Crystal record: CdPdNiIn (F-43m)

CdPdNiIn was modelled from MgPdNiIn (F-43m) by replacing Mg by Cd.

Method
The geometry is from r2SCAN (our DFT code, 500 eV cutoff) under symmetry constraints. Values from the hybrid HSE06 (our DFT code) follow a separate relaxation.

Computing times, on virtual CPUs of a shared AMD EPYC server
Method | k-points | One run
r2SCAN (our DFT code) | 11×11×11 | 41 s on 1 CPU
LAK (VASP) | 11×11×11 | not given
HSEsol (our DFT code) | 9×9×9 | 45 s on 6 CPUs
HSE06 (our DFT code) | 9×9×9 | 75 s on 6 CPUs
One run is the wall time to compute the 4-atom cell from scratch, at fixed geometry with those k-points, plus any analysis of its bands, orbitals and charges, which differs between methods.

The properties listed below are for a state with no moment on Ni. The plasma energy is the unscreened one, from the bands' slopes on the Fermi surface, which was sampled on a fine grid of its own, and not on the k-mesh. It is not the plasmon's energy, which is shifted by transitions between bands. Among metals that have been measured, Drude fits to optical data mostly come within 10% of such values for simple and noble metals. They are up to about 40% lower for transition metals and their compounds, and lower still for strongly correlated ones. The resistivity is only the part that phonons cause in a perfect, ordered crystal, by the Boltzmann equation with harmonic phonons and no thermal expansion. In tests, half of 74 compounds measured 1.1 to 2 times r2SCAN's value, or 1.2 to 2.1 times PBEsol's, in part from their defects. A quarter measured more, carbides often several times as much, and a few about a third less than was computed. HSE06 tends to make a metal's bands too wide and its moments too large, so a GGA is often nearer to measurement.

Structure
data_CdPdNiIn
_symmetry_space_group_name_H-M 'F-43m'
_symmetry_Int_Tables_number 216
_cell_length_a 6.365
_cell_length_b 6.365
_cell_length_c 6.365
_cell_angle_alpha 90
_cell_angle_beta 90
_cell_angle_gamma 90
loop_
_atom_site_label
_atom_site_fract_x
_atom_site_fract_y
_atom_site_fract_z
Cd1 0 0 0
Ni1 0.25 0.25 0.25
Pd1 0.25 0.25 0.75
In1 0 0 0.5

Properties
Method | Formation energy (eV/atom) | Volume per atom (Å³) | Resistivity from phonons at 300 K (mean over directions), in μΩ cm | Drude plasma energy (mean over directions), in eV
r2SCAN | −0.259 | 16.12 | 8.17 | 7.14
HSE06 | −0.361 | 16.20 | n/a | n/a

It has no band gap in r2SCAN, and the states at the Fermi level are mainly Ni d and In p. It has none in HSEsol or HSE06 either. BLYP in the program VASP disagrees on the volume per atom, giving 17.85 Å³. LAK in the program VASP disagrees on the volume per atom, giving 17.45 Å³.

Stability
At 0 K, r2SCAN finds no imaginary vibration in a supercell of 256 atoms.